Relaxed structures: SrCaAuZn

Films of SrCaAuZn with (010) faces were cut to different thicknesses. Each has the bulk's composition, and bare surfaces. Indices refer to the conventional cell of the ordered crystal (Amm2). The in-plane lattice was held at the bulk's, and all atoms relaxed.

SrCaAuZn (Amm2), relaxed in PBEsol (GPAW):
{"group": "Amm2", "cell": {"a": 4.429, "b": 4.322, "c": 11.36}, "sites": [["Au", "2b", 0.5, 0, 0.5836], ["Ca", "2b", 0.5, 0, 0.2854], ["Sr", "2a", 0, 0, 0.9999], ["Zn", "2a", 0, 0, 0.7128]]}

The (010) surface of SrCaAuZn (Amm2), 4.3 Å film, relaxed in r2SCAN (VASP):
8
Lattice="11.4754 0 0 0 4.456 0 0 0 15.1611" pbc="T T F"
Sr 5.903 0 5.866
Ca 1.994 2.228 6.604
Zn 9.307 0 6.96
Au 10.546 2.228 7.449
Au 4.809 2.228 7.712
Zn 3.57 0 8.201
Ca 7.732 2.228 8.557
Sr 0.165 0 9.295

The (010) surface of SrCaAuZn (Amm2), 4.3 Å film, relaxed in PBEsol (GPAW):
8
Lattice="11.3602 0 0 0 4.4293 0 0 0 15.1611" pbc="T T F"
Sr 5.841 0 5.928
Ca 1.991 2.215 6.617
Zn 9.196 0 6.923
Au 10.444 2.215 7.407
Au 4.764 2.215 7.754
Zn 3.516 0 8.239
Ca 7.671 2.215 8.544
Sr 0.161 0 9.233

The (010) surface of SrCaAuZn (Amm2), 6.5 Å film, relaxed in r2SCAN (VASP):
12
Lattice="11.4754 0 0 0 4.456 0 0 0 17.3221" pbc="T T F"
Zn 9.183 0 6.435
Sr 5.763 0 6.563
Ca 2.269 2.228 6.613
Au 10.546 2.228 6.602
Zn 3.239 0 8.661
Sr 11.438 0 8.661
Au 4.765 2.228 8.661
Ca 8.288 2.228 8.661
Ca 2.269 2.228 10.709
Au 10.546 2.228 10.72
Sr 5.763 0 10.759
Zn 9.183 0 10.887

The (010) surface of SrCaAuZn (Amm2), 6.5 Å film, relaxed in PBEsol (GPAW):
12
Lattice="11.3602 0 0 0 4.4293 0 0 0 17.3221" pbc="T T F"
Zn 9.082 0 6.475
Sr 5.704 0 6.601
Au 10.448 2.215 6.631
Ca 2.248 2.215 6.663
Zn 3.212 0 8.661
Sr 11.329 0 8.661
Au 4.713 2.215 8.661
Ca 8.198 2.215 8.661
Sr 5.704 0 10.721
Ca 2.248 2.215 10.659
Au 10.448 2.215 10.691
Zn 9.082 0 10.847

The (010) surface of SrCaAuZn (Amm2), 8.6 Å film, relaxed in r2SCAN (VASP):
16
Lattice="11.4754 0 0 0 4.456 0 0 0 19.4832" pbc="T T F"
Sr 5.832 0 6.403
Ca 2.164 2.228 6.549
Zn 9.257 0 6.557
Au 10.582 2.228 6.776
Au 4.703 2.228 8.359
Zn 3.246 0 8.477
Ca 8.279 2.228 8.716
Sr 11.439 0 8.899
Sr 5.702 0 10.584
Ca 2.541 2.228 10.767
Zn 8.984 0 11.006
Au 10.44 2.228 11.124
Au 4.844 2.228 12.707
Zn 3.519 0 12.926
Ca 7.902 2.228 12.935
Sr 0.095 0 13.08

The (010) surface of SrCaAuZn (Amm2), 8.6 Å film, relaxed in PBEsol (GPAW):
16
Lattice="11.3602 0 0 0 4.4293 0 0 0 19.4832" pbc="T T F"
Sr 5.764 0 6.454
Zn 9.153 0 6.592
Ca 2.151 2.215 6.613
Au 10.48 2.215 6.812
Au 4.669 2.215 8.388
Zn 3.218 0 8.518
Ca 8.18 2.215 8.724
Sr 11.328 0 8.897
Sr 5.648 0 10.586
Ca 2.5 2.215 10.759
Zn 8.898 0 10.966
Au 10.349 2.215 11.096
Au 4.8 2.215 12.671
Zn 3.473 0 12.891
Ca 7.831 2.215 12.871
Sr 0.084 0 13.03
